Relaxed structures: YTaN2

Films of YTaN2 with (010) faces were cut to different thicknesses. Each has the bulk's composition, and bare surfaces. Indices refer to the conventional cell of the ordered crystal (Pnma). The in-plane lattice was held at the bulk's, and all atoms relaxed.

The (010) surface of YTaN2 (Pnma), 4.8 Å film, relaxed in r2SCAN:
24
Lattice="11.0017 0 0 0 5.6519 0 0 0 16.2179" pbc="T T F"
Y 9.621 0.249 6.454
N 5.765 1.182 6.541
Y 6.882 3.075 6.454
N 10.738 4.008 6.541
N 2.665 1.042 6.557
N 2.836 3.868 6.557
Ta 1.403 2.597 6.74
Ta 4.098 5.423 6.74
Ta 6.657 0.412 8.109
N 10.867 1.39 8.109
N 8.076 2.018 8.109
Y 4.052 2.473 8.109
Ta 9.846 3.238 8.109
N 5.635 4.216 8.109
N 8.427 4.844 8.109
Y 1.449 5.299 8.109
Ta 1.403 2.597 9.478
Ta 4.098 5.423 9.478
N 2.665 1.042 9.661
N 5.765 1.182 9.677
N 2.836 3.868 9.661
N 10.738 4.008 9.677
Y 9.621 0.249 9.764
Y 6.882 3.075 9.764

The (010) surface of YTaN2 (Pnma), 4.8 Å film, relaxed in PBEsol:
24
Lattice="10.8338 0 0 0 5.6189 0 0 0 16.2179" pbc="T T F"
Y 9.475 0.276 6.478
N 5.667 1.192 6.526
Y 6.776 3.085 6.478
N 10.583 4.001 6.526
N 2.623 1.015 6.558
N 2.793 3.824 6.558
Ta 1.353 2.555 6.735
Ta 4.064 5.364 6.735
Ta 6.57 0.429 8.109
N 10.715 1.387 8.109
N 7.963 2.007 8.109
Y 3.986 2.442 8.109
Ta 9.681 3.239 8.109
N 5.536 4.197 8.109
N 8.288 4.816 8.109
Y 1.431 5.251 8.109
Ta 1.353 2.555 9.483
Ta 4.064 5.364 9.483
Y 9.475 0.276 9.74
N 2.623 1.015 9.66
N 5.667 1.192 9.692
Y 6.776 3.085 9.74
N 2.793 3.824 9.66
N 10.583 4.001 9.692

The (010) surface of YTaN2 (Pnma), 6.4 Å film, relaxed in r2SCAN:
32
Lattice="11.0017 0 0 0 5.6519 0 0 0 17.8269" pbc="T T F"
Y 9.589 0.222 6.492
Y 6.914 3.048 6.492
N 2.658 1.016 6.608
N 2.843 3.841 6.608
N 5.644 1.227 6.653
Ta 1.361 2.575 6.694
N 10.858 4.053 6.653
Ta 4.14 5.401 6.694
N 8.19 1.9 7.916
N 8.313 4.726 7.916
N 0.021 1.432 7.968
N 5.48 4.258 7.968
Y 4.008 2.432 8.068
Y 1.493 5.258 8.068
Ta 6.71 0.36 8.187
Ta 9.793 3.186 8.187
Ta 1.209 2.466 9.64
Ta 4.292 5.292 9.64
Y 9.509 0.394 9.759
Y 6.994 3.22 9.759
N 2.689 0.926 9.911
N 5.521 1.394 9.859
N 2.812 3.752 9.911
N 10.981 4.22 9.859
Ta 6.862 0.251 11.133
Ta 9.64 3.077 11.133
N 0.144 1.599 11.174
N 8.158 1.81 11.219
N 5.357 4.425 11.174
N 8.344 4.636 11.219
Y 4.088 2.604 11.335
Y 1.413 5.43 11.335

The (010) surface of YTaN2 (Pnma), 6.4 Å film, relaxed in PBEsol:
32
Lattice="10.8338 0 0 0 5.6189 0 0 0 17.8269" pbc="T T F"
Y 9.453 0.273 6.533
Y 6.798 3.082 6.533
N 2.615 0.988 6.586
N 5.567 1.232 6.62
N 2.802 3.798 6.586
N 10.684 4.041 6.62
Ta 1.315 2.539 6.662
Ta 4.102 5.349 6.662
N 0.042 1.436 8.012
N 8.063 1.907 7.953
N 5.375 4.246 8.012
N 8.188 4.716 7.953
Y 3.941 2.402 8.065
Y 1.476 5.212 8.065
Ta 6.599 0.4 8.185
Ta 9.651 3.209 8.185
Ta 1.182 2.41 9.642
Ta 4.235 5.219 9.642
Y 9.358 0.407 9.762
N 5.459 1.373 9.815
Y 6.893 3.217 9.762
N 10.792 4.183 9.815
N 2.646 0.902 9.874
N 2.771 3.712 9.874
Ta 6.732 0.27 11.165
N 0.15 1.577 11.207
N 8.032 1.821 11.241
Ta 9.519 3.08 11.165
N 5.267 4.387 11.207
N 8.219 4.631 11.241
Y 4.036 2.537 11.294
Y 1.381 5.346 11.294

The (010) surface of YTaN2 (Pnma), 8.0 Å film, relaxed in r2SCAN:
40
Lattice="11.0017 0 0 0 5.6519 0 0 0 19.4359" pbc="T T F"
Y 9.622 0.276 6.449
Y 6.881 3.102 6.449
N 2.663 1.01 6.602
Ta 1.342 2.489 6.641
N 2.838 3.836 6.602
Ta 4.159 5.315 6.641
N 5.636 1.242 6.655
N 10.866 4.068 6.655
N 8.168 1.919 7.929
N 8.334 4.745 7.929
N 0.033 1.464 7.989
N 5.468 4.29 7.989
Y 3.994 2.401 8.066
Y 1.507 5.227 8.066
Ta 6.691 0.45 8.159
Ta 9.811 3.275 8.159
Y 9.461 0.495 9.718
N 2.709 0.941 9.718
N 5.642 1.378 9.718
Ta 1.262 2.424 9.718
Y 7.042 3.321 9.718
N 2.791 3.767 9.718
N 10.861 4.204 9.718
Ta 4.238 5.25 9.718
Ta 6.691 0.45 11.277
Ta 9.811 3.275 11.277
N 0.033 1.464 11.447
Y 3.994 2.401 11.37
N 5.468 4.29 11.447
Y 1.507 5.227 11.37
N 8.168 1.919 11.506
N 8.334 4.745 11.506
N 2.663 1.01 12.834
N 5.636 1.242 12.781
Ta 1.342 2.489 12.795
N 2.838 3.836 12.834
N 10.866 4.068 12.781
Ta 4.159 5.315 12.795
Y 9.622 0.276 12.987
Y 6.881 3.102 12.987

The (010) surface of YTaN2 (Pnma), 8.0 Å film, relaxed in PBEsol:
40
Lattice="10.8338 0 0 0 5.6189 0 0 0 19.4359" pbc="T T F"
Y 9.463 0.308 6.494
Y 6.787 3.118 6.494
N 2.625 0.989 6.603
N 5.56 1.236 6.627
Ta 1.3 2.469 6.64
N 2.792 3.798 6.603
N 10.69 4.045 6.627
Ta 4.117 5.278 6.64
N 0.044 1.445 8.02
N 8.061 1.916 7.963
N 5.373 4.255 8.02
N 8.19 4.725 7.963
Y 3.927 2.382 8.08
Y 1.49 5.191 8.08
Ta 6.586 0.46 8.152
Ta 9.665 3.269 8.152
Y 9.338 0.483 9.718
N 2.673 0.928 9.718
N 5.545 1.368 9.718
Ta 1.213 2.391 9.718
Y 6.912 3.292 9.718
N 2.744 3.737 9.718
N 10.705 4.177 9.718
Ta 4.204 5.201 9.718
Ta 6.586 0.46 11.284
Ta 9.665 3.269 11.284
N 0.044 1.445 11.416
Y 3.927 2.382 11.356
N 5.373 4.255 11.416
Y 1.49 5.191 11.356
N 8.061 1.916 11.473
N 8.19 4.725 11.473
N 2.625 0.989 12.833
N 5.56 1.236 12.809
Ta 1.3 2.469 12.796
N 2.792 3.798 12.833
N 10.69 4.045 12.809
Ta 4.117 5.278 12.796
Y 9.463 0.308 12.942
Y 6.787 3.118 12.942
